Monoclinic Sr4IBr7 from first principles

Sr4IBr7 was built from CaBr2 (Pnnm) by replacing 12.5% of the Br by I in an ordered pattern, then replacing Ca by Sr.

How was it computed?
The geometry is from r2SCAN (VASP, 450 eV cutoff) under symmetry constraints. Single-point runs followed with the hybrid PBE0 (VASP). Values from PBEsol (GPAW) follow a separate relaxation.

Computing times, on virtual CPUs of a shared server
Method | k-points | One run
r2SCAN (VASP) | 4×4×4 | not given
r2SCAN (GPAW) | 4×4×4 | 9.5 min on 8 CPUs
PBEsol (GPAW) | 4×4×4 | 5.2 min on 4 CPUs
TPSS (Quantum ESPRESSO) | 4×4×4 | not given
PBE0 (VASP) | 2×2×2 | not given
One run is the wall time to compute the 12-atom cell from scratch, at fixed geometry with those k-points, plus any analysis of its bands, orbitals and charges, which differs between methods.

Spin-orbit coupling is left out of the properties listed below, though the crystal holds I. The formation energy's elemental references include the Br2 molecule and the I2 molecule.

Where are the atoms?
data_Sr4IBr7
_symmetry_space_group_name_H-M 'Cm'
_symmetry_Int_Tables_number 8
_cell_length_a 13.934
_cell_length_b 9.354
_cell_length_c 9.922
_cell_angle_alpha 90
_cell_angle_beta 133.05
_cell_angle_gamma 90
loop_
_atom_site_label
_atom_site_fract_x
_atom_site_fract_y
_atom_site_fract_z
Sr1 0.9845 0 0.9781
Sr2 0.5071 0 0.0094
Sr3 0.0075 0.2438 0.5047
I1 0.2957 0 0.3523
Br1 0.8079 0 0.3438
Br2 0.6913 0 0.64
Br3 0.2053 0 0.6774
Br4 0.4556 0.2521 0.1511
Br5 0.041 0.2511 0.8437

What is known of its stability?
At 0 K, the machine-learned potential PET-OMAD-S finds no imaginary vibration at the zone centre.

What does the calculation predict?
Property | r2SCAN | PBE0 | PBEsol
Band gap (eV) | 4.67 | 5.83 | 3.97
Formation energy (eV/atom) | −2.461 | n/a | −2.215
Volume per atom (Å³) | 39.38 | n/a | 37.91
Harmonic-mean electron mass (m_e) | 0.358 | n/a | 0.332

In r2SCAN the gap is direct; the valence edge is mainly I p and Br p; the conduction edge is mainly Br s and Sr s.